Relaxed structures: Ba3HfSn2O9

In Ba3HfSn2O9, every Hf atom was replaced by Ti or Zr. Each began in the structure of Ba3HfSn2O9, and the atoms and the lattice relaxed within its symmetry.

Ba3HfSn2O9 (P-3m1), relaxed in r2SCAN (our DFT code):
{"group": "P-3m1", "cell": {"a": 5.862, "c": 7.181}, "sites": [["Ba", "1a", 0, 0, 0], ["Ba", "2d", "1/3", "2/3", 0.3303], ["Hf", "1b", 0, 0, 0.5], ["O", "3e", 0, 0.5, 0], ["O", "6i", 0.1671, 0.3342, 0.6673], ["Sn", "2d", "1/3", "2/3", 0.833]]}

Ba3HfSn2O9 (P-3m1), relaxed in vdW-DF3-opt1 (Quantum ESPRESSO):
{"group": "P-3m1", "cell": {"a": 5.864, "c": 7.183}, "sites": [["Ba", "1a", 0, 0, 0], ["Ba", "2d", "1/3", "2/3", 0.3298], ["Hf", "1b", 0, 0, 0.5], ["O", "3e", 0, 0.5, 0], ["O", "6i", 0.1663, 0.3326, 0.6662], ["Sn", "2d", "1/3", "2/3", 0.8317]]}

Ba3TiSn2O9 (P-3m1), relaxed in r2SCAN (our DFT code):
{"group": "P-3m1", "cell": {"a": 5.777, "c": 7.077}, "sites": [["Ba", "1a", 0, 0, 0], ["Ba", "2d", "1/3", "2/3", 0.3347], ["O", "3e", 0, 0.5, 0], ["O", "6i", 0.1626, 0.3252, 0.6613], ["Sn", "2d", "1/3", "2/3", 0.8289], ["Ti", "1b", 0, 0, 0.5]]}

Ba3ZrSn2O9 (P-3m1), relaxed in r2SCAN (our DFT code):
{"group": "P-3m1", "cell": {"a": 5.875, "c": 7.197}, "sites": [["Ba", "1a", 0, 0, 0], ["Ba", "2d", "1/3", "2/3", 0.3302], ["O", "3e", 0, 0.5, 0], ["O", "6i", 0.1677, 0.3354, 0.6683], ["Sn", "2d", "1/3", "2/3", 0.8339], ["Zr", "1b", 0, 0, 0.5]]}

Ba3ZrSn2O9 (P-3m1), relaxed in vdW-DF3-opt1 (Quantum ESPRESSO):
{"group": "P-3m1", "cell": {"a": 5.879, "c": 7.202}, "sites": [["Ba", "1a", 0, 0, 0], ["Ba", "2d", "1/3", "2/3", 0.3297], ["O", "3e", 0, 0.5, 0], ["O", "6i", 0.167, 0.334, 0.6673], ["Sn", "2d", "1/3", "2/3", 0.8327], ["Zr", "1b", 0, 0, 0.5]]}
